Rh3Al5 (Fmm2)

Rh3Al5 was modelled from Ag3Al5 (Fmm2) by replacing Ag by Rh.

The geometry is from r2SCAN (our DFT code, 500 eV cutoff) under symmetry constraints. Single-point runs followed with the hybrid HISS (our DFT code). Values from PBEsol (our DFT code) and the machine-learned potential PET-OMAD-S follow a separate relaxation.

Computing times, on virtual CPUs of a shared AMD EPYC server
Method | k-points | One run
r2SCAN (our DFT code) | 8×8×8 | 66 s on 1 CPU
PBEsol (our DFT code) | 8×8×8 | 47 s on 1 CPU
LAK (VASP) | 8×8×8 | not given
HSE06 (our DFT code) | 7×7×7 | 60 s on 4 CPUs
HISS (our DFT code) | 7×7×7 | 64 s on 4 CPUs
PET-OMAD-S | n/a | under 1 s on 1 CPU
PBEsol+DMFT (w2dynamics) | 8×8×8 | not given
One run is the wall time to compute the 8-atom cell from scratch, at fixed geometry with those k-points, plus any analysis of its bands, orbitals and charges, which differs between methods. DMFT's k-points and times are for primitive cells, which can have fewer atoms, and one run covers its bands and all the iterations of its loop.

HISS tends to make a metal's bands too wide and its moments too large, so a GGA is often nearer to measurement. HISS is a doubly range-separated hybrid on PBE, with exact exchange only at middle range. The density of states is a broadened average over interpolated bands, and can be 20% or more from the value at the Fermi level itself.

The crystal is orthorhombic (Fmm2). Its primitive cell in extended XYZ format, in Å:
8
Lattice="0 3.5774 5.4917 2.8996 0 5.4917 2.8996 3.5774 0" pbc="T T T"
Al 2.9 3.577 8.426
Al 2.9 3.577 5.248
Al 2.9 3.577 2.679
Al 1.45 1.789 1.221
Al 4.349 5.366 6.713
Rh 2.9 3.577 0.204
Rh 1.45 1.789 3.869
Rh 4.349 5.366 9.361

Property | r2SCAN | PBEsol | PET-OMAD-S | HISS
Formation energy (eV/atom) | −0.731 | −0.677 | −0.716 | n/a
Volume per atom (Å³) | 14.24 | 14.19 | 14.17 | n/a
Density of states at E_F (states/eV per atom) | 0.38 | 0.42 | n/a | 0.31
Highest phonon at Γ (cm⁻¹) | n/a | 427 | 431 | n/a

It has no band gap in r2SCAN. It has none in HSE06 or HISS either. Dynamical mean-field theory (PBEsol+DMFT in w2dynamics; U = 4.5 eV and J = 0.67 eV on Rh d) describes the paramagnet at 600 K. Such results depend on U and J. The paramagnet is a Fermi liquid. It has a mass enhancement of 1.1 and no large unscreened d moment.

At 0 K, PBEsol finds it unstable, with imaginary vibration at the zone centre (down to 53i cm⁻¹).